Crystal record: Ti3MoCo2SiGe2 (Pm)

This crystal was modelled from Ti3MoCo2Si3 (Amm2; itself made from TiCoSi by substitution) by replacing 66.7% of the Si by Ge in an ordered pattern.

Method
We optimised the atoms and lattice with plane-wave r2SCAN in our DFT code, keeping the symmetry. We then ran the hybrid HSE06 (our DFT code) on the result. For comparison we relaxed it with PBEsol (our DFT code) and the machine-learned potential SevenNet-0.

Computing times, on virtual CPUs of a shared Intel Xeon server
Method | k-points | One run
r2SCAN (our DFT code) | 10×6×6 | 2.4 min on 2 CPUs
r2SCAN (VASP) | 10×6×6 | not given
PBEsol (our DFT code) | 10×6×6 | 2.3 min on 1 CPU
r2SCAN+rVV10 (our DFT code) | 10×6×6 | 2.2 min on 1 CPU
HSE06 (our DFT code) | 10×6×6 | 2.3 min on 8 CPUs
SevenNet-0 | n/a | under 1 s on 1 CPU
One run is the wall time to compute the 9-atom cell from scratch, at fixed geometry with those k-points, plus any analysis of its bands, orbitals and charges, which differs between methods.

A machine-learned potential finds that this structure, once disturbed, distorts and gains at least 11 meV per atom. The properties listed below are for a state with no moment on Co. HSE06 tends to make a metal's bands too wide and its moments too large, so a GGA is often nearer to measurement. The density of states is a broadened average over interpolated bands, and can be 20% or more from the value at the Fermi level itself.

Structure
The crystal is monoclinic (Pm). Its primitive cell in fractional coordinates:
a, b, c = 3.52, 6.362, 6.332 Å; α, β, γ = 117.35°, 90°, 90°
Si 0 0.6594 0.3136
Ge 0 0.312 0.6607
Ge 0.5 0.0331 0.0309
Ti 0.5 0.5828 0.9881
Ti 0.5 0.4239 0.4168
Ti 0.5 0.9736 0.5686
Co 0 0.2645 0.0143
Co 0 0.9926 0.2527
Mo 0 0.758 0.7542

Properties
Formation energy (eV/atom): r2SCAN gives −0.580, PBEsol gives −0.671, SevenNet-0 gives −0.682
Volume per atom (Å³): r2SCAN gives 13.99, PBEsol gives 13.77, SevenNet-0 gives 14.32
Bulk modulus (GPa): SevenNet-0 gives 162
Density of states within 0.4 eV of E_F (states/eV per atom): r2SCAN gives 0.56, HSE06 gives 0.37, PBEsol gives 0.60

It has no band gap in r2SCAN, and the states at the Fermi level are mainly Ti d and Co d. It has none in HSE06 either.

Stability
At 0 K, SevenNet-0 finds it unstable, with imaginary vibration in a supercell of 72 atoms (down to 47i cm⁻¹).